Relaxed structures: SnF4

Hydrostatic pressure was applied to SnF4. The atoms and the lattice relaxed at each pressure.

SnF4 (C2/c), relaxed in HSE06+D3 (VASP):
{"group": "C2/c", "cell": {"a": 10.036, "b": 4.91, "c": 4.88, "beta": 99.98}, "sites": [["F", "8f", 0.111, 0.0645, 0.5979], ["F", "8f", 0.1111, 0.4361, 0.9822], ["Sn", "4e", 0, 0.2502, 0.25]]}

SnF4 (C2/c), at 1 GPa, relaxed in HSE06+D3 (VASP):
{"group": "C2/c", "cell": {"a": 9.829, "b": 4.896, "c": 4.872, "beta": 100.74}, "sites": [["F", "8f", 0.1134, 0.0652, 0.6019], ["F", "8f", 0.1136, 0.4356, 0.9846], ["Sn", "4e", 0, 0.2503, 0.25]]}

SnF4 (C2/c), at 1 GPa, relaxed in rVV10 (our DFT code):
{"group": "C2/c", "cell": {"a": 9.678, "b": 4.995, "c": 4.936, "beta": 101.5}, "sites": [["F", "8f", 0.1186, 0.0703, 0.6046], ["F", "8f", 0.1187, 0.4308, 0.9894], ["Sn", "4e", 0, 0.2504, 0.25]]}

SnF4 (C2/c), at 1 GPa, relaxed in r2SCAN+D3(BJ) (our DFT code):
{"group": "C2/c", "cell": {"a": 9.644, "b": 4.872, "c": 4.865, "beta": 101.44}, "sites": [["F", "8f", 0.1159, 0.0664, 0.6079], ["F", "8f", 0.116, 0.4345, 0.9845], ["Sn", "4e", 0, 0.2503, 0.25]]}

SnF4 (C2/c), at 2 GPa, relaxed in HSE06+D3 (VASP):
{"group": "C2/c", "cell": {"a": 9.689, "b": 4.882, "c": 4.867, "beta": 101.3}, "sites": [["F", "8f", 0.1151, 0.0654, 0.6052], ["F", "8f", 0.1152, 0.4355, 0.9859], ["Sn", "4e", 0, 0.2503, 0.25]]}

SnF4 (C2/c), at 2 GPa, relaxed in rVV10 (our DFT code):
{"group": "C2/c", "cell": {"a": 9.564, "b": 4.971, "c": 4.935, "beta": 101.88}, "sites": [["F", "8f", 0.1198, 0.0699, 0.6082], ["F", "8f", 0.12, 0.4314, 0.9891], ["Sn", "4e", 0, 0.2505, 0.25]]}

SnF4 (C2/c), at 2 GPa, relaxed in r2SCAN+D3(BJ) (our DFT code):
{"group": "C2/c", "cell": {"a": 9.513, "b": 4.86, "c": 4.858, "beta": 101.79}, "sites": [["F", "8f", 0.1174, 0.067, 0.61], ["F", "8f", 0.1176, 0.434, 0.9853], ["Sn", "4e", 0, 0.2504, 0.25]]}

SnF4 (C2/c), at 3 GPa, relaxed in HSE06+D3 (VASP):
{"group": "C2/c", "cell": {"a": 9.57, "b": 4.87, "c": 4.861, "beta": 101.62}, "sites": [["F", "8f", 0.1165, 0.0659, 0.6073], ["F", "8f", 0.1166, 0.4351, 0.9865], ["Sn", "4e", 0, 0.2503, 0.25]]}

SnF4 (C2/c), at 3 GPa, relaxed in rVV10 (our DFT code):
{"group": "C2/c", "cell": {"a": 9.47, "b": 4.952, "c": 4.931, "beta": 102.16}, "sites": [["F", "8f", 0.1209, 0.0699, 0.6107], ["F", "8f", 0.1211, 0.4315, 0.9889], ["Sn", "4e", 0, 0.2505, 0.25]]}

SnF4 (C2/c), at 3 GPa, relaxed in r2SCAN+D3(BJ) (our DFT code):
{"group": "C2/c", "cell": {"a": 9.409, "b": 4.85, "c": 4.852, "beta": 102.05}, "sites": [["F", "8f", 0.1187, 0.4323, 0.6116], ["F", "8f", 0.1188, 0.0666, 0.986], ["Sn", "4e", 0, 0.2496, 0.25]]}

SnF4 (C2/c), at 4 GPa, relaxed in HSE06+D3 (VASP):
{"group": "C2/c", "cell": {"a": 9.471, "b": 4.859, "c": 4.854, "beta": 101.85}, "sites": [["F", "8f", 0.1176, 0.0666, 0.6088], ["F", "8f", 0.1177, 0.4345, 0.9869], ["Sn", "4e", 0, 0.2504, 0.25]]}

SnF4 (C2/c), at 4 GPa, relaxed in rVV10 (our DFT code):
{"group": "C2/c", "cell": {"a": 9.39, "b": 4.938, "c": 4.926, "beta": 102.37}, "sites": [["F", "8f", 0.1218, 0.0702, 0.6124], ["F", "8f", 0.122, 0.4312, 0.9889], ["Sn", "4e", 0, 0.2505, 0.25]]}

SnF4 (C2/c), at 4 GPa, relaxed in r2SCAN+D3(BJ) (our DFT code):
{"group": "C2/c", "cell": {"a": 9.322, "b": 4.841, "c": 4.845, "beta": 102.23}, "sites": [["F", "8f", 0.1197, 0.4316, 0.6127], ["F", "8f", 0.1198, 0.0672, 0.9864], ["Sn", "4e", 0, 0.2496, 0.25]]}

SnF4 (C2/c), at 4 GPa, relaxed in vdW-DF (SIESTA):
{"group": "C2/c", "cell": {"a": 9.529, "b": 5.035, "c": 4.993, "beta": 102.22}, "sites": [["F", "8f", 0.1221, 0.0739, 0.6098], ["F", "8f", 0.1224, 0.4279, 0.9904], ["Sn", "4e", 0, 0.2507, 0.25]]}
